Cs2Na2TiTe4 (C222)

The starting structure is a calculated one, made by putting other elements into a structure from the Materials Project or the Crystallography Open Database and relaxing it with the learned potential PET-OMat.

HSE06: hybrid DFT (our DFT code), gave the structure
r2SCAN: meta-GGA DFT (our DFT code), relaxed for itself
PET-MAD-S 1.6: machine-learned potential, relaxed for itself
SCAN: meta-GGA DFT (GPAW), at the HSE06 geometry

Computing times, on virtual CPUs of a shared Intel Xeon server
Method | k-points | One run
HSE06 (our DFT code) | 3×3×3 | 3.5 min on 2 CPUs
r2SCAN (our DFT code) | 4×4×4 | 3.1 min on 2 CPUs
SCAN (GPAW) | 4×4×4 | not given
TM (VASP) | 4×4×4 | not given
r2SCANh (VASP) | 2×2×2 | not given
PET-MAD-S 1.6 | n/a | under 1 s on 1 CPU
PBEsol+DMFT (w2dynamics) | 6×6×6 | not given
One run is the wall time to compute the 9-atom cell from scratch, at fixed geometry with those k-points, plus any analysis of its bands, orbitals and charges, which differs between methods. Semilocal runs correct the energies, forces and stresses of HSE06 (our DFT code) for a coarse k-mesh, and a single run's time leaves them out. DMFT's k-points and times are for primitive cells, which can have fewer atoms, and one run covers its bands and all the iterations of its loop.

Spin-orbit coupling is left out of the properties listed below, though the crystal holds Te. The HSE06 k-mesh is coarse, which can put its gap about 0.05 eV off.

The crystal is orthorhombic (C222). Its primitive cell in extended XYZ format, in Å:
9
Lattice="3.6406 -7.5643 0 3.6406 7.5643 0 0 0 7.2142" pbc="T T T"
Na 0 0 0
Na 3.641 0 3.607
Ti 3.641 0 0
Te 5.122 -1.582 5.743
Te 2.159 1.582 5.743
Te 5.122 1.582 1.471
Te 2.159 -1.582 1.471
Cs 1.82 3.782 1.81
Cs 1.82 -3.782 5.404

Cs has 4 Te at 3.97 to 3.98 Å.

Band gap (eV): HSE06 gives 2.25, r2SCAN gives 1.60, SCAN gives 1.69
Formation energy (eV/atom): HSE06 gives −1.088, r2SCAN gives −1.153, PET-MAD-S 1.6 gives −1.167
Volume per atom (Å³): HSE06 gives 44.15, r2SCAN gives 43.28, PET-MAD-S 1.6 gives 42.51
Harmonic-mean hole mass (m_e): r2SCAN gives 0.97
Highest TO phonon at Γ (cm⁻¹): HSE06 gives 289, r2SCAN gives 287, PET-MAD-S 1.6 gives 282

Dynamical mean-field theory (PBEsol+DMFT in w2dynamics; U = 3.7 eV and J = 0.57 eV on Ti d; a static U of 2 eV on Te p) describes the paramagnet at 600 K. Such results depend on U and J, and a gap is typically 0.6 eV off. The paramagnet is an insulator, whose states are 2% Ti d just below the gap and 75% just above. It has a gap of about 1.4 eV and no large unscreened d moment.

At 0 K, HSE06 finds a vibration that is very soft or unstable.